Relaxed structures: InAl3B2P6

One point defect at a time was put into InAl3B2P6: P vacancy (site 1 of 6); B-on-P antisite (site 6 of 6). The perfect cell has 24 atoms. Its lattice was held, and the atoms relaxed.

InAl3B2P6 (P1), relaxed in r2SCAN+rVV10:
24
Lattice="0.0008 -3.6496 -6.1775 -0.0067 -3.645 6.1748 -9.5919 -1.8314 0.0053" pbc="T T T"
In -7.442 -5.479 -3.167
Al -1.021 -5.471 -3.114
Al -4.355 -3.652 -3.071
P -2.178 -3.647 -2.366
P -8.616 -7.302 -2.015
P -5.263 -5.475 -2
P -8.613 -3.655 -2.014
B -8.433 -7.302 -0.055
B -8.43 -3.655 -0.053
Al -2.108 -7.295 -0.012
B -5.461 -5.477 -0.009
Al -2.105 -3.648 -0.01
B -5.458 -1.83 -0.008
P -7.432 -5.478 0.509
P -7.429 -1.83 0.51
P -4.534 -7.3 0.7
P -0.747 -5.472 0.713
P -4.532 -3.653 0.702
P -0.744 -1.824 0.714
In -7.446 -5.477 3.009
Al -1.025 -5.469 3.062
Al -4.359 -3.65 3.105
P -2.182 -3.644 3.81
P -5.266 -5.473 4.176

A neutral P vacancy (site 1 of 6) in InAl3B2P6 (P1), 24-atom cell, relaxed in r2SCAN:
23
Lattice="0.0017 -3.6561 -6.181 -0.002 -3.6573 6.1817 -9.6086 -1.8287 0.0032" pbc="T T T"
In -7.444 -5.516 -3.202
Al -1.23 -5.487 -3.247
Al -4.359 -3.627 -3.03
P -2.179 -3.624 -2.258
P -8.763 -7.307 -2.155
P -5.258 -5.49 -1.998
P -8.584 -3.665 -2.007
B -8.521 -7.316 -0.165
B -7.963 -3.659 -0.239
B -5.437 -5.49 -0.008
B -5.454 -1.818 0.015
Al -2.167 -7.481 0.143
Al -2.161 -3.481 0.154
P -7.426 -5.464 0.447
P -7.433 -1.851 0.457
P -4.559 -7.302 0.74
P -0.776 -5.488 0.719
P -4.569 -3.657 0.74
In -7.482 -5.459 2.968
Al -1.01 -5.499 3.08
Al -4.335 -3.681 3.153
P -2.156 -3.701 3.919
P -5.318 -5.474 4.202

A neutral P vacancy (site 1 of 6) in InAl3B2P6 (P1), 24-atom cell, relaxed in PBEsol:
23
Lattice="0.0043 -3.6306 -6.1663 -0.0045 -3.6298 6.1659 -9.571 -1.8155 0.0068" pbc="T T T"
Al -1.233 -5.429 -3.301
In -7.409 -5.487 -3.192
Al -4.345 -3.596 -3.032
P -2.169 -3.592 -2.245
P -8.747 -7.259 -2.146
P -5.235 -5.45 -1.979
P -8.548 -3.649 -1.981
B -8.472 -7.264 -0.163
B -7.941 -3.632 -0.214
B -5.415 -5.453 -0.001
B -5.434 -1.806 0.026
Al -2.136 -7.457 0.17
Al -2.147 -3.44 0.168
P -7.398 -5.441 0.445
P -7.409 -1.822 0.458
P -4.55 -7.255 0.725
P -0.754 -5.448 0.7
P -4.571 -3.629 0.733
In -7.459 -5.421 2.96
Al -1.004 -5.45 3.053
Al -4.314 -3.657 3.14
P -2.137 -3.656 3.919
P -5.309 -5.433 4.209

A neutral P vacancy (site 1 of 6) in InAl3B2P6 (P1), 24-atom cell, relaxed in r2SCAN+rVV10:
23
Lattice="0.0008 -3.6496 -6.1775 -0.0067 -3.645 6.1748 -9.5919 -1.8314 0.0053" pbc="T T T"
Al -1.229 -5.47 -3.264
In -7.433 -5.506 -3.2
Al -4.355 -3.621 -3.029
P -2.177 -3.616 -2.258
P -8.753 -7.294 -2.157
P -5.252 -5.48 -1.995
P -8.574 -3.661 -2
B -8.507 -7.304 -0.166
B -7.957 -3.654 -0.231
B -5.43 -5.483 -0.007
B -5.445 -1.818 0.019
Al -2.159 -7.474 0.147
Al -2.16 -3.477 0.149
P -7.419 -5.46 0.447
P -7.423 -1.847 0.46
P -4.555 -7.29 0.737
P -0.775 -5.476 0.715
P -4.566 -3.653 0.741
In -7.474 -5.451 2.963
Al -1.015 -5.481 3.072
Al -4.33 -3.674 3.149
P -2.153 -3.684 3.918
P -5.316 -5.461 4.201

A neutral B-on-P antisite (site 6 of 6) in InAl3B2P6 (P1), 24-atom cell, relaxed in r2SCAN:
24
Lattice="0.0017 -3.6561 -6.181 -0.002 -3.6573 6.1817 -9.6086 -1.8287 0.0032" pbc="T T T"
Al -1.039 -5.493 -3.122
In -7.547 -5.287 -3.138
Al -4.322 -3.636 -3.076
P -2.123 -3.62 -2.351
P -8.594 -7.32 -2.056
P -5.283 -5.467 -2.021
B -8.654 -3.654 -1.863
B -8.478 -3.654 -0.184
B -8.446 -7.316 -0.092
Al -2.091 -7.31 0.001
B -5.467 -5.486 -0.023
Al -2.094 -3.662 0.009
B -5.473 -1.828 -0.014
P -7.452 -5.502 0.491
P -7.455 -1.816 0.501
P -4.528 -7.309 0.693
P -0.728 -5.486 0.735
P -4.541 -3.661 0.692
P -0.754 -1.829 0.711
In -7.551 -5.685 3.032
Al -0.822 -5.48 3.129
Al -4.389 -3.669 3.093
P -2.164 -3.698 3.822
P -5.314 -5.495 4.17

A neutral B-on-P antisite (site 6 of 6) in InAl3B2P6 (P1), 24-atom cell, relaxed in PBEsol:
24
Lattice="0.0043 -3.6306 -6.1663 -0.0045 -3.6298 6.1659 -9.571 -1.8155 0.0068" pbc="T T T"
Al -1.035 -5.455 -3.12
In -7.533 -5.252 -3.135
Al -4.32 -3.606 -3.079
P -2.12 -3.583 -2.349
P -8.559 -7.268 -2.035
P -5.277 -5.426 -2.004
B -8.584 -3.628 -1.844
B -8.417 -3.628 -0.165
B -8.401 -7.263 -0.082
Al -2.083 -7.258 0.004
B -5.449 -5.445 -0.015
Al -2.086 -3.634 0.012
B -5.455 -1.815 -0.004
P -7.424 -5.457 0.49
P -7.427 -1.809 0.502
P -4.528 -7.257 0.679
P -0.702 -5.446 0.729
P -4.537 -3.633 0.68
P -0.721 -1.815 0.701
In -7.542 -5.643 3.018
Al -0.784 -5.441 3.117
Al -4.39 -3.643 3.077
P -2.164 -3.684 3.808
P -5.317 -5.453 4.174

A neutral B-on-P antisite (site 6 of 6) in InAl3B2P6 (P1), 24-atom cell, relaxed in r2SCAN+rVV10:
24
Lattice="0.0008 -3.6496 -6.1775 -0.0067 -3.645 6.1748 -9.5919 -1.8314 0.0053" pbc="T T T"
Al -1.04 -5.482 -3.123
In -7.539 -5.281 -3.14
Al -4.318 -3.63 -3.077
P -2.123 -3.613 -2.349
P -8.581 -7.308 -2.054
P -5.28 -5.456 -2.02
B -8.636 -3.65 -1.86
B -8.459 -3.651 -0.181
B -8.433 -7.303 -0.092
Al -2.094 -7.293 0
B -5.461 -5.476 -0.023
Al -2.095 -3.653 0.009
B -5.463 -1.828 -0.012
P -7.442 -5.491 0.49
P -7.442 -1.818 0.502
P -4.527 -7.294 0.69
P -0.728 -5.473 0.732
P -4.536 -3.655 0.691
P -0.75 -1.826 0.71
In -7.544 -5.676 3.026
Al -0.822 -5.468 3.123
Al -4.388 -3.661 3.088
P -2.165 -3.69 3.819
P -5.312 -5.481 4.167
